Relaxed structures: AgCrSeTe

Biaxial strain was applied to AgCrSeTe in the (0001) plane. Positive strain is tensile. The atoms and the rest of the lattice relaxed, so that the only stress is the imposed one.

AgCrSeTe (R3m), -1.5% biaxial strain in the (0001) plane, spin-polarized, relaxed in PBEsol (VASP):
{"group": "R3m", "cell": {"a": 3.762, "c": 21.501}, "sites": [["Ag", "3a", 0, 0, 0.8544], ["Cr", "3a", 0, 0, 0.994], ["Se", "3a", 0, 0, 0.2646], ["Te", "3a", 0, 0, 0.7311]]}

AgCrSeTe (R3m), +1.5% biaxial strain in the (0001) plane, spin-polarized, relaxed in PBEsol (VASP):
{"group": "R3m", "cell": {"a": 3.877, "c": 21.02}, "sites": [["Ag", "3a", 0, 0, 0.856], ["Cr", "3a", 0, 0, 0.9939], ["Se", "3a", 0, 0, 0.2645], ["Te", "3a", 0, 0, 0.7298]]}

AgCrSeTe (R3m), +3% biaxial strain in the (0001) plane, spin-polarized, relaxed in PBEsol (VASP):
{"group": "R3m", "cell": {"a": 3.934, "c": 20.8}, "sites": [["Ag", "3a", 0, 0, 0.1433], ["Cr", "3a", 0, 0, 0.006], ["Se", "3a", 0, 0, 0.7356], ["Te", "3a", 0, 0, 0.2709]]}

AgCrSeTe (R3m), +3% biaxial strain in the (0001) plane, other dimensions held, spin-polarized, relaxed in PBEsol (VASP):
{"group": "R3m", "cell": {"a": 3.934, "c": 21.254}, "sites": [["Ag", "3a", 0, 0, 0.1439], ["Cr", "3a", 0, 0, 0.006], ["Se", "3a", 0, 0, 0.7351], ["Te", "3a", 0, 0, 0.2708]]}
